Relaxed structures: CsAg3O2

In CsAg3O2, every Cs atom was replaced by K or Rb. Each began in the structure of CsAg3O2, and the atoms and the lattice relaxed within its symmetry.

RbAg3O2 (P-3m1), held on the lattice of CsAg3O2, relaxed in PBE (Quantum ESPRESSO):
{"group": "P-3m1", "cell": {"a": 5.793, "c": 5.665}, "sites": [["Ag", "3e", 0, 0.5, 0], ["O", "2d", "1/3", "2/3", 0.2206], ["Rb", "1b", 0, 0, 0.5]]}
